Relaxed structures: TiGeSi

The outermost plane of Ge on both faces of a (010) film of TiGeSi was replaced by C, Sn or Ta. The film has 12 atoms in its cell. They relaxed, at the in-plane lattice that an earlier step gave it.

A (010) film of TiGeSi, about 8 Å thick (on the ordered crystal's own axes), relaxed in LDA (GPAW):
12
Lattice="4.9144 -0.0029 0 -2.3811 4.2184 0 0 0 20.5665" pbc="T T F"
Ge 1.9 3.162 6.639
Ti -0.557 3.163 7.277
Si 3.091 1.052 7.856
Si 0.633 1.054 8.328
Ti 1.9 3.162 9.373
Ge -0.557 3.163 9.954
Ge 3.091 1.052 10.612
Ti 0.633 1.054 11.193
Si 1.9 3.162 12.238
Si -0.557 3.163 12.711
Ti 3.091 1.052 13.289
Ge 0.633 1.054 13.928

A (010) film of TiGeSi, about 8 Å thick (on the ordered crystal's own axes), with C for the outermost Ge, relaxed in LDA (GPAW):
12
Lattice="4.9144 -0.0029 0 -2.3811 4.2184 0 0 0 20.2834" pbc="T T F"
Ti -0.557 3.163 7.156
C 1.9 3.162 7.214
Si 3.091 1.052 7.472
Si 0.633 1.054 8.238
Ti 1.9 3.162 9.22
Ge -0.557 3.163 9.785
Ge 3.091 1.052 10.498
Ti 0.633 1.054 11.063
Si 1.9 3.162 12.045
Si -0.557 3.163 12.811
C 0.633 1.054 13.069
Ti 3.091 1.052 13.127

A (010) film of TiGeSi, about 8 Å thick (on the ordered crystal's own axes), with Sn for the outermost Ge, relaxed in LDA (GPAW):
12
Lattice="4.9144 -0.0029 0 -2.3811 4.2184 0 0 0 20.2834" pbc="T T F"
Sn 1.9 3.162 6.129
Ti -0.557 3.163 7.168
Si 3.091 1.052 7.74
Si 0.633 1.054 8.169
Ti 1.9 3.162 9.156
Ge -0.557 3.163 9.846
Ge 3.091 1.052 10.438
Ti 0.633 1.054 11.127
Si 1.9 3.162 12.115
Si -0.557 3.163 12.544
Ti 3.091 1.052 13.116
Sn 0.633 1.054 14.155

A (010) film of TiGeSi, about 8 Å thick (on the ordered crystal's own axes), with Ta for the outermost Ge, relaxed in LDA (GPAW):
12
Lattice="4.9144 -0.0029 0 -2.3811 4.2184 0 0 0 20.2834" pbc="T T F"
Ta 1.9 3.162 6.592
Ti -0.557 3.163 7.266
Si 3.091 1.052 7.577
Si 0.633 1.054 8.045
Ti 1.9 3.162 9.197
Ge -0.557 3.163 9.913
Ge 3.091 1.052 10.37
Ti 0.633 1.054 11.087
Si 1.9 3.162 12.239
Si -0.557 3.163 12.706
Ti 3.091 1.052 13.017
Ta 0.633 1.054 13.691
